Relaxed structures from a DFT study of interstitial F in As2Se3 (P21/c)

They can include metastable forms and reference structures, such as a clean host or a free molecule. Learned potentials proposed many of the starting structures, and made any amorphous part.

A periodic cell (As24FSe36, charge +3), relaxed in HSE06:
61
Lattice="0 9.9959 0 0.1042 0 12.0943 12.9675 0 0.0064" pbc="T T T"
As 3.674 6.727 0.149
As 8.136 6.756 0.149
As 12.51 6.668 0.329
Se 4.314 8.811 1.113
Se 8.816 8.804 1.137
Se 0.151 8.758 1.268
Se 1.998 2.067 1.478
Se 6.29 2.147 1.526
Se 10.492 2.116 1.483
Se 6.522 5.968 1.787
Se 2.286 5.934 1.929
Se 10.857 5.92 1.912
As 5.945 8.09 2.753
As 10.343 8.066 2.831
As 1.734 8.055 2.934
As 9.039 3.035 3.16
As 0.669 3.106 3.197
As 4.83 3.116 3.238
Se 8.502 0.915 4.083
Se 4.248 0.961 4.126
Se 12.926 1.01 4.17
Se 4.644 7.099 4.547
Se 0.336 7.046 4.638
Se 8.898 7.168 4.569
Se 10.834 3.792 4.843
Se 2.163 3.821 4.918
Se 6.383 3.802 4.938
As 6.928 1.653 5.785
As 2.772 1.73 5.886
As 11.56 1.729 5.99
As 10.319 8.344 6.12
As 1.786 8.217 6.188
As 6.017 8.299 6.162
Se 9.387 4.496 6.583
F 10.93 6.897 6.942
Se 2.487 6.195 7.236
Se 6.506 6.265 7.305
Se 8.566 2.487 7.414
Se 4.168 2.948 7.498
Se 12.886 2.93 7.594
Se 0.277 9.027 7.932
Se 8.873 9.052 7.91
Se 4.483 9.17 7.865
As 8.197 6.968 8.887
As 3.987 7.057 8.888
As 2.828 1.968 9.234
As 11.461 1.937 9.316
As 0.27 7.112 9.308
As 6.721 1.908 9.524
Se 2.263 4.046 10.268
Se 10.813 4.042 10.257
Se 6.46 4.167 10.274
Se 6.875 7.973 10.624
Se 2.374 8.07 10.56
Se 11.464 7.936 10.682
Se 4.591 1.288 10.868
Se 8.475 1.224 10.991
Se 13.003 1.205 11
As 9.233 3.309 11.923
As 0.705 3.263 11.962
As 5.002 3.38 12.053

A periodic cell (As24FSe36, charge +2, net moment 1 μB), relaxed in HSE06:
61
Lattice="0 9.9959 0 0.1042 0 12.0943 12.9675 0 0.0064" pbc="T T T"
As 3.516 6.465 0.02
As 12.373 6.661 0.093
As 8.134 6.884 0.136
F 3.869 7.893 1.027
Se 0.084 8.681 1.145
Se 8.93 8.873 1.197
Se 1.839 1.902 1.469
Se 10.529 2.06 1.502
Se 5.331 9.884 1.495
Se 6.194 2.027 1.554
Se 2.028 5.675 1.757
Se 10.857 5.865 1.82
Se 6.513 6.325 1.834
As 1.612 7.819 2.79
As 10.441 7.966 2.874
As 6.663 8.321 3.127
As 0.495 2.945 3.182
As 9.188 3.1 3.226
As 4.563 3.013 3.412
Se 4.19 0.829 4.286
Se 12.893 0.888 4.253
Se 8.511 1.032 4.252
Se 4.864 7.392 4.484
Se 0.231 6.912 4.554
Se 8.99 6.983 4.568
Se 2.223 3.737 4.758
Se 10.766 3.808 4.88
Se 6.203 3.873 4.908
As 6.981 1.849 5.949
As 11.357 1.753 5.929
As 2.651 1.714 5.987
As 1.639 8.146 6.133
As 10.348 8.228 6.196
As 6.051 8.39 6.343
Se 2.356 6.109 7.13
Se 10.887 6.162 7.229
Se 6.676 6.29 7.252
Se 12.758 2.94 7.536
Se 4.05 2.892 7.576
Se 8.371 3.027 7.552
Se 0.149 8.964 7.85
Se 4.359 9.048 7.946
Se 8.884 9.116 7.911
As 3.852 6.883 8.837
As 12.499 6.87 8.863
As 8.254 7.031 8.914
As 2.655 1.856 9.271
As 7.032 1.941 9.258
As 11.357 1.929 9.252
Se 2.134 3.964 10.299
Se 6.331 4.002 10.285
Se 10.824 4.042 10.261
Se 2.359 7.77 10.549
Se 11.148 7.914 10.579
Se 6.842 8.041 10.627
Se 4.238 1.029 10.9
Se 12.902 1.109 10.906
Se 8.617 1.212 10.92
As 4.754 3.131 11.859
As 0.561 3.139 11.97
As 9.287 3.255 11.952

A periodic cell (As24FSe36, charge +1), relaxed in HSE06:
61
Lattice="0 9.9959 0 0.1042 0 12.0943 12.9675 0 0.0064" pbc="T T T"
As 3.757 6.802 0.12
As 8.058 6.786 0.139
As 12.34 6.766 0.143
Se 2.242 1.903 1.137
Se 0.061 8.782 1.189
Se 4.413 8.821 1.189
Se 8.665 8.828 1.191
Se 10.446 2.009 1.503
Se 6.183 2.126 1.484
Se 2.239 5.936 1.79
Se 6.533 5.939 1.833
Se 10.8 5.971 1.83
F 12.885 3.697 2.719
As 1.626 7.997 2.84
As 10.23 8.056 2.845
As 5.964 8.03 2.853
As 1.073 2.514 3.244
As 9.093 3.039 3.218
As 4.84 3.133 3.229
Se 12.806 0.785 4.24
Se 8.508 0.931 4.204
Se 4.157 1.017 4.184
Se 0.245 6.994 4.564
Se 4.574 7.031 4.57
Se 8.876 7.029 4.573
Se 6.38 3.811 4.926
Se 10.629 3.812 4.906
Se 2.009 3.816 4.96
As 7.021 1.738 5.919
As 11.306 1.804 5.934
As 2.789 1.787 6.025
As 1.617 8.2 6.167
As 5.962 8.228 6.175
As 10.271 8.213 6.182
Se 6.607 6.206 7.241
Se 10.923 6.185 7.239
Se 2.265 6.182 7.25
Se 8.419 2.907 7.536
Se 12.708 2.951 7.534
Se 4.171 3 7.592
Se 0.104 9.053 7.86
Se 4.429 9.079 7.857
Se 8.764 9.066 7.883
As 3.864 6.992 8.881
As 8.171 6.978 8.9
As 12.478 6.97 8.899
As 2.666 2.042 9.237
As 7.047 1.919 9.277
As 11.361 1.928 9.288
Se 2.04 4.145 10.176
Se 6.469 4.053 10.215
Se 10.852 4.029 10.323
Se 2.476 7.996 10.6
Se 6.78 7.979 10.616
Se 11.093 7.979 10.615
Se 12.991 1.144 10.881
Se 8.61 1.189 10.938
Se 4.119 1.338 11.047
As 0.654 3.197 11.901
As 9.248 3.234 11.972
As 4.968 3.399 11.974

A periodic cell (As24FSe36, net moment 1 μB), relaxed in HSE06:
61
Lattice="0 9.9959 0 0.1042 0 12.0943 12.9675 0 0.0064" pbc="T T T"
As 3.897 6.905 0.09
As 8.1 6.868 0.116
As 12.361 6.693 0.178
Se 0.084 8.729 1.185
Se 4.499 8.943 1.165
Se 8.695 8.905 1.186
Se 1.832 2.006 1.438
Se 10.557 2.06 1.424
Se 6.234 2.151 1.469
Se 2.433 5.997 1.75
Se 6.591 6.028 1.825
Se 10.696 5.981 1.796
F 0.188 4.457 2.513
As 1.711 8.02 2.815
As 6.019 8.121 2.84
As 10.252 8.079 2.832
As 4.83 3.105 3.196
As 9.279 3.074 3.199
As 0.44 2.821 3.281
Se 4.254 0.989 4.176
Se 8.616 1.004 4.205
Se 12.899 0.558 4.45
Se 0.376 6.961 4.542
Se 4.627 7.087 4.542
Se 8.889 7.062 4.564
Se 11.044 3.681 4.75
Se 1.95 3.756 4.894
Se 6.397 3.858 4.853
As 2.719 1.727 5.9
As 7.064 1.821 5.883
As 11.419 1.64 5.97
As 1.681 8.198 6.17
As 10.344 8.189 6.164
As 6.007 8.271 6.163
Se 10.948 6.137 7.208
Se 2.367 6.17 7.227
Se 6.656 6.237 7.212
Se 4.095 2.962 7.496
Se 8.443 3 7.504
Se 12.808 2.864 7.559
Se 4.475 9.095 7.846
Se 0.135 8.99 7.866
Se 8.866 9.064 7.873
As 12.531 6.885 8.869
As 3.914 7.003 8.873
As 8.21 6.994 8.885
As 2.743 1.948 9.24
As 7.046 2.014 9.227
As 11.376 1.903 9.257
Se 2.134 4.035 10.236
Se 10.812 4.036 10.208
Se 6.473 4.118 10.225
Se 11.171 7.904 10.602
Se 2.52 8.001 10.581
Se 6.838 8.063 10.572
Se 12.934 1.143 10.919
Se 4.349 1.241 10.891
Se 8.585 1.23 10.902
As 0.577 3.212 11.907
As 4.942 3.3 11.923
As 9.274 3.275 11.911

A periodic cell (As24FSe36, charge -1), relaxed in HSE06:
61
Lattice="0 9.9959 0 0.1042 0 12.0943 12.9675 0 0.0064" pbc="T T T"
As 3.927 6.914 0.091
As 8.126 6.872 0.131
As 12.368 6.67 0.205
Se 0.085 8.722 1.186
Se 8.714 8.92 1.19
Se 4.534 8.958 1.156
Se 1.893 2.026 1.442
Se 10.544 2.079 1.447
Se 6.194 2.147 1.465
Se 2.489 6.011 1.762
Se 6.607 6.034 1.832
Se 10.689 5.987 1.816
F 0.228 4.578 2.45
As 1.703 8.019 2.824
As 6.043 8.136 2.837
As 10.272 8.093 2.839
As 0.341 2.872 3.19
As 4.783 3.095 3.196
As 9.243 3.071 3.237
Se 4.221 0.976 4.161
Se 8.557 0.976 4.195
Se 0.391 6.912 4.537
Se 4.642 7.101 4.534
Se 0.079 0.53 4.556
Se 8.912 7.082 4.576
Se 1.906 3.749 4.847
Se 6.368 3.853 4.847
Se 10.886 3.675 4.87
As 11.469 1.579 5.948
As 2.656 1.744 5.863
As 7.031 1.815 5.879
As 1.648 8.217 6.148
As 10.387 8.195 6.174
As 6.018 8.277 6.164
Se 10.969 6.134 7.216
Se 2.367 6.183 7.207
Se 6.678 6.242 7.209
Se 4.096 2.976 7.464
Se 8.429 2.983 7.499
Se 12.784 2.885 7.556
Se 4.488 9.083 7.85
Se 0.115 8.963 7.871
Se 8.895 9.055 7.881
As 12.553 6.857 8.889
As 3.911 6.984 8.861
As 8.233 6.986 8.889
As 2.755 1.955 9.195
As 7.018 2.021 9.216
As 11.382 1.918 9.259
Se 2.157 4.03 10.212
Se 10.785 4.032 10.228
Se 6.447 4.119 10.223
Se 11.192 7.879 10.619
Se 2.532 7.982 10.58
Se 6.861 8.053 10.577
Se 4.342 1.219 10.857
Se 8.55 1.242 10.91
Se 12.951 1.155 10.909
As 0.637 3.199 11.922
As 4.904 3.274 11.906
As 9.248 3.274 11.935

A periodic cell (As24FSe36, charge +3), relaxed in DD-RSH-CAM:
61
Lattice="0 9.9959 0 0.1042 0 12.0943 12.9675 0 0.0064" pbc="T T T"
As 3.675 6.728 0.149
As 8.136 6.759 0.151
As 12.51 6.671 0.33
Se 4.313 8.811 1.116
Se 8.816 8.805 1.14
Se 0.15 8.759 1.272
Se 1.997 2.067 1.479
Se 6.288 2.145 1.524
Se 10.492 2.114 1.482
Se 6.522 5.969 1.788
Se 2.284 5.935 1.929
Se 10.859 5.922 1.911
As 5.943 8.09 2.754
As 10.343 8.066 2.833
As 1.733 8.054 2.936
As 9.04 3.036 3.158
As 0.671 3.108 3.197
As 4.831 3.116 3.237
Se 8.498 0.917 4.083
Se 4.25 0.961 4.125
Se 12.924 1.013 4.168
Se 4.645 7.098 4.549
Se 0.337 7.042 4.639
Se 8.904 7.165 4.571
Se 10.833 3.792 4.84
Se 2.165 3.821 4.918
Se 6.38 3.804 4.937
As 6.929 1.657 5.787
As 2.773 1.73 5.884
As 11.557 1.729 5.989
As 10.323 8.34 6.123
As 1.784 8.212 6.19
As 6.019 8.298 6.163
Se 9.388 4.5 6.574
F 10.919 6.915 6.932
Se 2.486 6.192 7.24
Se 6.508 6.266 7.308
Se 8.566 2.497 7.414
Se 4.168 2.948 7.496
Se 12.883 2.929 7.593
Se 0.268 9.018 7.93
Se 8.879 9.049 7.912
Se 4.485 9.168 7.865
As 8.197 6.968 8.89
As 3.987 7.057 8.891
As 2.831 1.966 9.232
As 11.462 1.934 9.316
As 0.27 7.108 9.312
As 6.723 1.913 9.522
Se 2.264 4.043 10.267
Se 10.811 4.039 10.256
Se 6.462 4.169 10.275
Se 6.876 7.976 10.625
Se 2.376 8.072 10.56
Se 11.464 7.938 10.684
Se 4.596 1.286 10.863
Se 8.474 1.223 10.99
Se 13.003 1.204 11
As 9.233 3.306 11.923
As 0.705 3.261 11.96
As 5.001 3.378 12.05

A periodic cell (As24FSe36, charge +2, net moment 1 μB), relaxed in DD-RSH-CAM:
61
Lattice="0 9.9959 0 0.1042 0 12.0943 12.9675 0 0.0064" pbc="T T T"
As 3.525 6.472 0.025
As 12.375 6.663 0.094
As 8.131 6.887 0.139
F 3.873 7.879 1.017
Se 0.085 8.684 1.145
Se 8.928 8.875 1.2
Se 1.837 1.902 1.469
Se 10.529 2.056 1.501
Se 5.316 9.877 1.496
Se 6.185 2.014 1.554
Se 2.034 5.68 1.757
Se 10.86 5.867 1.82
Se 6.509 6.329 1.835
As 1.613 7.822 2.789
As 10.441 7.967 2.875
As 6.657 8.325 3.125
As 0.496 2.948 3.181
As 9.191 3.098 3.224
As 4.563 3.005 3.411
Se 4.185 0.827 4.291
Se 12.892 0.893 4.254
Se 8.511 1.032 4.252
Se 4.864 7.391 4.485
Se 0.236 6.915 4.554
Se 8.992 6.983 4.568
Se 2.222 3.74 4.757
Se 10.765 3.81 4.878
Se 6.204 3.871 4.903
As 6.982 1.85 5.948
As 11.355 1.756 5.928
As 2.649 1.718 5.988
As 1.641 8.147 6.137
As 10.35 8.226 6.195
As 6.051 8.387 6.343
Se 2.356 6.11 7.133
Se 10.888 6.161 7.23
Se 6.677 6.288 7.253
Se 12.755 2.942 7.536
Se 4.048 2.897 7.576
Se 8.37 3.029 7.551
Se 0.149 8.964 7.851
Se 4.362 9.046 7.947
Se 8.885 9.114 7.91
As 3.852 6.883 8.839
As 12.498 6.871 8.865
As 8.254 7.03 8.914
As 2.654 1.858 9.269
As 7.033 1.94 9.257
As 11.358 1.928 9.252
Se 2.135 3.964 10.301
Se 6.331 3.998 10.287
Se 10.823 4.04 10.262
Se 2.366 7.773 10.553
Se 11.149 7.916 10.581
Se 6.843 8.044 10.626
Se 4.237 1.028 10.896
Se 12.903 1.11 10.905
Se 8.617 1.209 10.918
As 4.751 3.127 11.857
As 0.562 3.138 11.969
As 9.287 3.251 11.952

A periodic cell (As24FSe36, net moment 1 μB), relaxed in DD-RSH-CAM:
61
Lattice="0 9.9959 0 0.1042 0 12.0943 12.9675 0 0.0064" pbc="T T T"
As 3.892 6.901 0.097
As 8.098 6.867 0.115
As 12.371 6.701 0.174
Se 0.083 8.741 1.181
Se 4.493 8.941 1.169
Se 8.706 8.903 1.181
Se 1.834 2.011 1.446
Se 10.565 2.061 1.427
Se 6.231 2.145 1.472
Se 2.427 5.999 1.756
Se 6.589 6.026 1.82
Se 10.716 5.98 1.796
F 0.199 4.416 2.538
As 1.707 8.025 2.808
As 6.019 8.118 2.836
As 10.254 8.076 2.834
As 4.83 3.106 3.195
As 9.284 3.076 3.202
As 0.444 2.827 3.279
Se 4.251 0.99 4.172
Se 8.62 1.002 4.203
Se 12.893 0.55 4.444
Se 0.375 6.965 4.539
Se 4.628 7.09 4.539
Se 8.893 7.06 4.566
Se 11.051 3.684 4.749
Se 6.401 3.86 4.847
Se 1.948 3.758 4.892
As 2.713 1.729 5.894
As 7.066 1.822 5.878
As 11.423 1.64 5.967
As 1.685 8.207 6.164
As 10.336 8.195 6.17
As 6.009 8.272 6.158
Se 10.947 6.142 7.209
Se 2.368 6.183 7.223
Se 6.655 6.238 7.213
Se 4.084 2.97 7.49
Se 8.441 3.004 7.503
Se 12.805 2.87 7.555
Se 4.482 9.09 7.85
Se 0.134 8.988 7.863
Se 8.858 9.071 7.877
As 12.528 6.888 8.87
As 3.913 7.002 8.878
As 8.209 6.997 8.885
As 2.744 1.95 9.239
As 7.046 2.01 9.224
As 11.38 1.903 9.252
Se 2.128 4.034 10.239
Se 10.811 4.03 10.211
Se 6.464 4.11 10.226
Se 11.17 7.91 10.604
Se 2.523 8.001 10.588
Se 6.834 8.062 10.573
Se 12.932 1.141 10.92
Se 4.341 1.232 10.895
Se 8.59 1.227 10.897
As 0.573 3.209 11.908
As 4.936 3.291 11.926
As 9.272 3.27 11.914

A periodic cell (As24FSe36, charge -1), relaxed in DD-RSH-CAM:
61
Lattice="0 9.9959 0 0.1042 0 12.0943 12.9675 0 0.0064" pbc="T T T"
As 3.928 6.919 0.09
As 8.128 6.869 0.123
As 12.378 6.675 0.196
Se 0.086 8.727 1.182
Se 8.728 8.91 1.188
Se 4.533 8.961 1.157
Se 1.893 2.036 1.443
Se 10.55 2.083 1.449
Se 6.193 2.148 1.468
Se 2.49 6.024 1.761
Se 6.608 6.041 1.825
Se 10.715 5.983 1.819
F 0.263 4.549 2.474
As 1.698 8.025 2.823
As 6.043 8.137 2.838
As 10.276 8.086 2.848
As 0.346 2.889 3.185
As 4.779 3.095 3.194
As 9.242 3.067 3.238
Se 4.21 0.978 4.156
Se 8.551 0.974 4.196
Se 0.394 6.911 4.537
Se 4.643 7.106 4.535
Se 0.091 0.522 4.561
Se 8.914 7.07 4.581
Se 6.365 3.849 4.843
Se 10.891 3.657 4.869
Se 1.904 3.755 4.851
As 2.644 1.742 5.857
As 7.024 1.811 5.881
As 11.48 1.565 5.956
As 1.639 8.224 6.151
As 10.38 8.196 6.183
As 6.02 8.277 6.165
Se 10.96 6.127 7.219
Se 2.361 6.187 7.207
Se 6.678 6.239 7.208
Se 4.088 2.981 7.454
Se 8.425 2.979 7.498
Se 12.785 2.892 7.557
Se 0.101 8.971 7.871
Se 4.494 9.09 7.853
Se 8.89 9.066 7.886
As 12.547 6.861 8.882
As 3.904 6.993 8.858
As 8.234 6.991 8.882
As 2.757 1.958 9.189
As 7.017 2.018 9.217
As 11.385 1.918 9.259
Se 2.154 4.031 10.21
Se 10.782 4.029 10.231
Se 6.441 4.114 10.225
Se 11.187 7.883 10.618
Se 2.534 7.991 10.584
Se 6.863 8.055 10.574
Se 12.951 1.149 10.91
Se 4.337 1.22 10.859
Se 8.552 1.232 10.907
As 0.636 3.197 11.915
As 4.899 3.274 11.91
As 9.245 3.266 11.934

A periodic cell (As24FSe36, charge +1), relaxed in HSE06:
61
Lattice="0 9.9959 0 0.1042 0 12.0943 12.9675 0 0.0064" pbc="T T T"
As 3.778 6.795 0.128
As 8.063 6.787 0.135
As 12.35 6.77 0.147
Se 0.082 8.789 1.182
Se 4.424 8.825 1.184
Se 8.664 8.839 1.176
Se 2.097 1.945 1.256
Se 10.447 2.019 1.496
Se 6.19 2.094 1.486
Se 2.258 5.939 1.803
Se 6.544 5.947 1.837
Se 10.798 5.986 1.826
F 12.848 3.784 2.766
As 1.651 8.011 2.834
As 10.229 8.074 2.835
As 5.977 8.042 2.85
As 9.071 3.041 3.207
As 4.85 3.109 3.223
As 1.002 2.581 3.284
Se 12.764 0.809 4.217
Se 8.504 0.93 4.196
Se 4.183 0.99 4.19
Se 0.263 7.014 4.558
Se 4.586 7.035 4.565
Se 8.885 7.041 4.569
Se 6.389 3.82 4.912
Se 10.587 3.823 4.911
Se 2.041 3.838 4.963
As 7.017 1.746 5.912
As 11.272 1.815 5.939
As 2.802 1.783 6.008
As 1.642 8.204 6.169
As 5.975 8.227 6.173
As 10.279 8.219 6.183
Se 2.271 6.179 7.248
Se 6.625 6.201 7.234
Se 10.936 6.187 7.231
Se 8.422 2.918 7.526
Se 12.693 2.944 7.53
Se 4.155 2.997 7.594
Se 0.127 9.05 7.865
Se 4.447 9.063 7.865
Se 8.773 9.064 7.887
As 3.878 6.972 8.881
As 8.183 6.97 8.899
As 12.491 6.967 8.894
As 7.038 1.918 9.256
As 11.351 1.909 9.28
As 2.692 1.994 9.259
Se 6.456 4.04 10.215
Se 2.056 4.096 10.214
Se 10.847 4.016 10.309
Se 2.492 7.973 10.599
Se 6.783 7.974 10.607
Se 11.108 7.979 10.61
Se 12.966 1.141 10.9
Se 8.605 1.194 10.922
Se 4.203 1.271 10.991
As 0.572 3.219 11.896
As 9.235 3.236 11.963
As 4.954 3.332 11.961

A periodic cell (As24FSe36, charge +1), relaxed in DD-RSH-CAM:
61
Lattice="0 9.9959 0 0.1042 0 12.0943 12.9675 0 0.0064" pbc="T T T"
As 3.775 6.801 0.133
As 8.06 6.787 0.138
As 12.347 6.766 0.153
Se 2.136 1.939 1.229
Se 0.074 8.787 1.185
Se 4.421 8.829 1.191
Se 8.674 8.832 1.183
Se 10.454 2.026 1.495
Se 6.187 2.115 1.476
Se 2.254 5.937 1.801
Se 6.543 5.944 1.838
Se 10.806 5.973 1.838
F 12.891 3.728 2.761
As 1.639 8.004 2.834
As 5.976 8.039 2.849
As 10.236 8.065 2.841
As 9.081 3.035 3.211
As 4.849 3.126 3.219
As 1.027 2.572 3.266
Se 12.785 0.816 4.205
Se 8.499 0.924 4.192
Se 4.174 1.014 4.184
Se 0.262 6.998 4.556
Se 4.583 7.036 4.563
Se 8.882 7.034 4.571
Se 6.383 3.816 4.917
Se 10.605 3.818 4.905
Se 2.032 3.834 4.952
As 7.012 1.738 5.91
As 11.294 1.815 5.927
As 2.795 1.786 6.012
As 1.635 8.202 6.162
As 5.968 8.226 6.173
As 10.275 8.217 6.18
Se 2.273 6.185 7.248
Se 6.617 6.204 7.238
Se 10.923 6.192 7.241
Se 8.412 2.898 7.532
Se 12.697 2.948 7.529
Se 4.154 2.99 7.596
Se 0.116 9.042 7.857
Se 4.441 9.062 7.865
Se 8.768 9.052 7.885
As 3.874 6.977 8.889
As 8.174 6.968 8.906
As 12.484 6.966 8.9
As 7.039 1.908 9.271
As 11.36 1.909 9.283
As 2.669 2.011 9.252
Se 6.45 4.042 10.206
Se 2.039 4.121 10.194
Se 10.86 4.017 10.31
Se 2.49 7.985 10.608
Se 6.783 7.981 10.612
Se 11.103 7.976 10.617
Se 12.978 1.145 10.897
Se 8.609 1.194 10.933
Se 4.154 1.294 11.017
As 0.593 3.222 11.896
As 9.247 3.24 11.964
As 4.951 3.359 11.955
